Relaxed structures: FeNi5

In FeNi5, a fraction x of the Fe atoms was replaced by Pt. Every composition used one cell of 12 atoms with 2 of these sites, and the atoms and the lattice relaxed.

FeNi5 (P2/m), spin-polarized, relaxed in r2SCAN+rVV10:
{"group": "P2/m", "cell": {"a": 3.489, "b": 3.502, "c": 5.494, "beta": 108.49}, "sites": [["Fe", "1a", 0, 0, 0], ["Ni", "1e", 0.5, 0.5, 0], ["Ni", "2m", 0.335, 0, 0.6699], ["Ni", "2n", 0.1676, 0.5, 0.3352]]}

FePtNi10 (C2/m), spin-polarized, relaxed in PBEsol:
{"group": "C2/m", "cell": {"a": 7.063, "b": 7.063, "c": 5.543, "beta": 108.6}, "sites": [["Fe", "2b", 0, 0.5, 0], ["Ni", "4e", 0.25, 0.25, 0], ["Ni", "4i", 0.1622, 0.5, 0.6633], ["Ni", "4i", 0.1702, 0, 0.6654], ["Ni", "8j", 0.0844, 0.2537, 0.3383], ["Pt", "2a", 0, 0, 0]]}

FePtNi10 (C2/m), spin-polarized, relaxed in r2SCAN+rVV10:
{"group": "C2/m", "cell": {"a": 7.082, "b": 7.073, "c": 5.559, "beta": 108.63}, "sites": [["Fe", "2b", 0, 0.5, 0], ["Ni", "4e", 0.25, 0.25, 0], ["Ni", "4i", 0.1617, 0.5, 0.6615], ["Ni", "4i", 0.1689, 0, 0.6654], ["Ni", "8j", 0.0855, 0.2535, 0.339], ["Pt", "2a", 0, 0, 0]]}

FePtNi10 (C2/m), spin-polarized, relaxed in HSE06:
{"group": "C2/m", "cell": {"a": 7.227, "b": 7.279, "c": 5.683, "beta": 109.36}, "sites": [["Fe", "2b", 0, 0.5, 0], ["Ni", "4e", 0.25, 0.25, 0], ["Ni", "4i", 0.158, 0.5, 0.6619], ["Ni", "4i", 0.166, 0, 0.6623], ["Ni", "8j", 0.0897, 0.2526, 0.337], ["Pt", "2a", 0, 0, 0]]}

FePtNi10 (C2/m), spin-polarized, relaxed in HSE12:
{"group": "C2/m", "cell": {"a": 7.232, "b": 7.324, "c": 5.713, "beta": 109.47}, "sites": [["Fe", "2b", 0, 0.5, 0], ["Ni", "4e", 0.25, 0.25, 0], ["Ni", "4i", 0.1572, 0.5, 0.662], ["Ni", "4i", 0.1658, 0, 0.6622], ["Ni", "8j", 0.0902, 0.2521, 0.3369], ["Pt", "2a", 0, 0, 0]]}

PtNi5 (P2/m), spin-polarized, relaxed in r2SCAN:
{"group": "P2/m", "cell": {"a": 3.59, "b": 3.583, "c": 5.631, "beta": 108.57}, "sites": [["Ni", "1e", 0.5, 0.5, 0], ["Ni", "2m", 0.3289, 0, 0.6577], ["Ni", "2n", 0.1714, 0.5, 0.3428], ["Pt", "1a", 0, 0, 0]]}

PtNi5 (started in P2/m), spin-polarized, relaxed in PBEsol:
{"group": "Cmmm", "cell": {"a": 3.56, "b": 10.652, "c": 3.558}, "sites": [["Ni", "2c", 0, 0.5, 0.5], ["Ni", "4i", 0, 0.329, 0], ["Ni", "4j", 0, 0.1712, 0.5], ["Pt", "2a", 0, 0, 0]]}

PtNi5 (P2/m), spin-polarized, relaxed in r2SCAN+rVV10:
{"group": "P2/m", "cell": {"a": 3.577, "b": 3.57, "c": 5.61, "beta": 108.58}, "sites": [["Ni", "1e", 0.5, 0.5, 0], ["Ni", "2m", 0.3289, 0, 0.6577], ["Ni", "2n", 0.1714, 0.5, 0.3429], ["Pt", "1a", 0, 0, 0]]}
